Orthorhombic MgY2O4 from first principles

MgY2O4 was built from CaY2O4 (Cmcm) by replacing Ca by Mg.

Our DFT code relaxed the cell in r2SCAN, with our DFT code's soft PAW datasets, plane waves to 500 eV, Gaussian smearing of 0.02 eV. That geometry also served for the hybrid HSE06 (our DFT code). A copy was also relaxed with PBEsol (our DFT code) and the machine-learned potential MACE-MPA-0.

Computing times, on virtual CPUs of a shared AMD EPYC server
Method | k-points | One run
r2SCAN (our DFT code) | 8×8×2 | 66 s on 1 CPU
PBEsol (our DFT code) | 8×8×2 | 37 s on 1 CPU
HSE06 (our DFT code) | 4×4×1 | 32 s on 1 CPU
RS-DDH (VASP) | 4×4×1 | not given
HSE06+BSE (VASP) | 7×7×2 | not given
MACE-MPA-0 | n/a | under 1 s on 1 CPU
One run is the wall time to compute the 14-atom cell from scratch, at fixed geometry with those k-points, plus any analysis of its bands, orbitals and charges, which differs between methods. One run of RS-DDH (VASP) leaves out the run for its permittivity. The time of a method with +BSE in its name includes its semilocal bands and screening, but not the run whose gap it borrows.

A machine-learned potential finds that this structure, once disturbed, distorts and gains at least 118 meV per atom.

data_MgY2O4
_symmetry_space_group_name_H-M 'Cmcm'
_symmetry_Int_Tables_number 63
_cell_length_a 3.207
_cell_length_b 10.73
_cell_length_c 10.727
_cell_angle_alpha 90
_cell_angle_beta 90
_cell_angle_gamma 90
loop_
_atom_site_label
_atom_site_fract_x
_atom_site_fract_y
_atom_site_fract_z
O1 0 0 0
O2 0 0.5143 0.25
O3 0 0.2711 0.1179
Mg1 0 0.1081 0.75
Y1 0 0.6315 0.0777

Y has 6 O at 2.24 to 2.34 Å.

At 0 K, r2SCAN finds it unstable, with imaginary vibration at the zone centre (down to 117i cm⁻¹).

Property | r2SCAN | HSE06 | PBEsol | MACE-MPA-0
Band gap (eV) | 3.85 | 4.85 | 3.27 | n/a
Formation energy (eV/atom) | −3.356 | n/a | −3.158 | −3.214
Volume per atom (Å³) | 13.18 | n/a | 13.00 | 13.50
Harmonic-mean electron mass (m_e) | 0.943 | n/a | 0.947 | n/a
Harmonic-mean hole mass (m_e) | n/a | n/a | 1.10 | n/a
Long-wavelength refractive index | 1.96 | n/a | 2.05 | n/a
Highest TO phonon at Γ (cm⁻¹) | 590 | n/a | 578 | 567

In r2SCAN the gap is indirect; the valence edge is mainly O p; the conduction edge is mainly Y d. Excitons were added by the Bethe-Salpeter equation (HSE06+BSE, in VASP), on PBEsol bands moved rigidly to the gap of HSE06. In tests, such excitons' binding energies lay up to 35% above those of published calculations. The ions are held still. In a polar crystal their screening weakens the real binding, at times severalfold if it is well under 1 eV. The equation's k-mesh and limited bands can put its refractive index 5% off, or 10% near the absorption edge. HSE06's gap is often 1 to 3 eV too narrow in a wide-gap crystal, and about 1 eV in a thin film, which puts the excitons too low by as much, and an index up to 15% too high. In HSE06+BSE, the lowest direct exciton's binding energy is 0.54 eV and the mean refractive index at 589 nm is 2.07. The binding energy counts from the smallest direct gap, and that exciton is dark or weak.